Computed properties of V2MnBr6 (C2/m)

The starting structure is a calculated one from the Alexandria database (agm005811867).

How was it computed?
Structure relaxed by r2SCAN+rVV10 in our DFT code. Also run on that structure: the hybrid HSE06 (our DFT code). Relaxed separately: rVV10 (our DFT code).

Computing times, on virtual CPUs of a shared AMD EPYC server
Method | k-points | One run
r2SCAN+rVV10 (our DFT code) | 7×7×3 | 86 s on 2 CPUs
r2SCAN+rVV10 (VASP) | 7×7×3 | not given
rVV10 (our DFT code) | 7×7×3 | 1.8 min on 1 CPU
r2SCAN (VASP) | 7×7×3 | not given
HSE06 (our DFT code) | 4×4×2 | 92 s on 2 CPUs
HSE12 (VASP) | 4×4×2 | not given
PBEsol+DMFT (w2dynamics) | 10×10×4 | not given
One run is the wall time to compute the 9-atom cell from scratch, at fixed geometry with those k-points, plus any analysis of its bands, orbitals and charges, which differs between methods. Semilocal runs correct the energies, forces and stresses of HSE06 (our DFT code) and HSE12 (VASP) for a coarse k-mesh, and a single run's time leaves them out. DMFT's k-points and times are for primitive cells, which can have fewer atoms, and one run covers its bands and all the iterations of its loop.

The formation energy's elemental references include the Br2 molecule and antiferromagnetic fcc Mn. The HSE06 k-mesh is coarse, which can put its gap about 0.05 eV off. Bulk V2MnBr6 was computed with parallel spins. At its relaxed geometry under rVV10, the lower of two antiparallel starts ends about 45 meV per magnetic atom lower, so the moment, gap and stability given are not the ground state's.

What does the calculation predict?
Property | r2SCAN+rVV10 | HSE06 | rVV10
Band gap (eV) | 1.59 | 3.41 | 0.32
Formation energy (eV/atom) | −1.469 | n/a | −1.059
Spin moment per atom (μB) | 1.22 | 1.22 | 1.22
Volume per atom (Å³) | 25.87 | n/a | 26.15
Bulk modulus (GPa) | n/a | n/a | 26
Shear modulus (GPa) | n/a | n/a | 13

In r2SCAN+rVV10 the valence edge is mainly V d; the conduction edge is mainly Mn d. Dynamical mean-field theory (PBEsol+DMFT in w2dynamics; U = 6.8 eV and J = 0.76 eV on Mn d; U = 5.8 eV and J = 0.64 eV on V d; a static U of 3 eV on Br p) describes the paramagnet at 600 K. Such results depend on U and J, and a gap is typically 0.6 eV off. The paramagnet is an insulator, whose states are 79% V and Mn d just below the gap and 84% just above. It has a gap of about 2.8 eV and unscreened d moments of up to 4.9 μB.

What is known of its stability?
At 0 K, rVV10 finds no imaginary vibration at the zone centre.

Where are the atoms?
data_V2MnBr6
_symmetry_space_group_name_H-M 'C2/m'
_symmetry_Int_Tables_number 12
_cell_length_a 13.998
_cell_length_b 3.812
_cell_length_c 9.036
_cell_angle_alpha 90
_cell_angle_beta 105.01
_cell_angle_gamma 90
loop_
_atom_site_label
_atom_site_fract_x
_atom_site_fract_y
_atom_site_fract_z
V1 0.3334 0 0.6665
Mn1 0 0 0
Br1 0.0325 0 0.3055
Br2 0.301 0 0.3657
Br3 0.6382 0 0.0332

Mn has 6 Br at 2.68 Å; V has 6 Br at 2.64 Å.